Crystal record: Cu4SiGeTe6 (Cm)

This crystal was derived from Cu2GeTe3 (Imm2) by replacing 50% of the Ge by Si in an ordered pattern.

How was it computed?
We optimised the atoms and lattice with plane-wave r2SCAN in our DFT code, keeping the symmetry. For comparison we relaxed it with the hybrid HSE06 (our DFT code) and PBEsol (our DFT code).

Computing times, on virtual CPUs of a shared AMD EPYC server
Method | k-points | One run
r2SCAN (our DFT code) | 6×6×5 | 2.4 min on 2 CPUs
PBEsol (our DFT code) | 6×6×5 | 3.4 min on 1 CPU
rSCAN (GPAW) | 6×6×5 | not given
HSE06 (our DFT code) | 6×6×5 | 85 s on 16 CPUs
HSEsol (our DFT code) | 6×6×5 | 2 min on 12 CPUs
One run is the wall time to compute the 12-atom cell from scratch, at fixed geometry with those k-points, plus any analysis of its bands, orbitals and charges, which differs between methods.

HSE06 tends to make a metal's bands too wide and its moments too large, so a GGA is often nearer to measurement. The density of states is a broadened average over interpolated bands, and can be 20% or more from the value at the Fermi level itself.

What does the calculation predict?
Property | r2SCAN | HSE06 | PBEsol
Formation energy (eV/atom) | −0.115 | −0.193 | −0.048
Volume per atom (Å³) | 26.43 | 26.69 | 25.79
Bulk modulus (GPa) | 57 | n/a | 60
Density of states within 0.4 eV of E_F (states/eV per atom) | 0.20 | 0.09 | 0.22
Shear modulus (GPa) | 26 | n/a | 24
Debye temperature from elasticity (K) | 235 | n/a | 227

It has no band gap in r2SCAN, and the states at the Fermi level are mainly Te p and Cu d. It has none in HSE06 or HSEsol either. Local-orbital BLYP in the program SIESTA disagrees on the volume per atom, giving 30.07 Å³.

What is known of its stability?
At 0 K, PBEsol finds no imaginary vibration at the zone centre.

Where are the atoms?
The crystal is monoclinic (Cm). Its primitive cell in POSCAR format:
Cu4SiGeTe6
1.0
-2.1347 6.2888 2.954
-2.1347 -6.2888 2.954
4.2676 0 5.9067
Cu Si Ge Te
4 1 1 6
Direct
0.1675 0.8349 0.4993
0.6658 0.3303 0.0002
0.8349 0.1675 0.4993
0.3303 0.6658 0.0002
0.9873 0.9873 0.9873
0.4871 0.4871 0.4867
0.8829 0.8829 0.3658
0.3662 0.3662 0.8823
0.7009 0.0362 0.8689
0.1933 0.5408 0.3671
0.5408 0.1933 0.3671
0.0362 0.7009 0.8689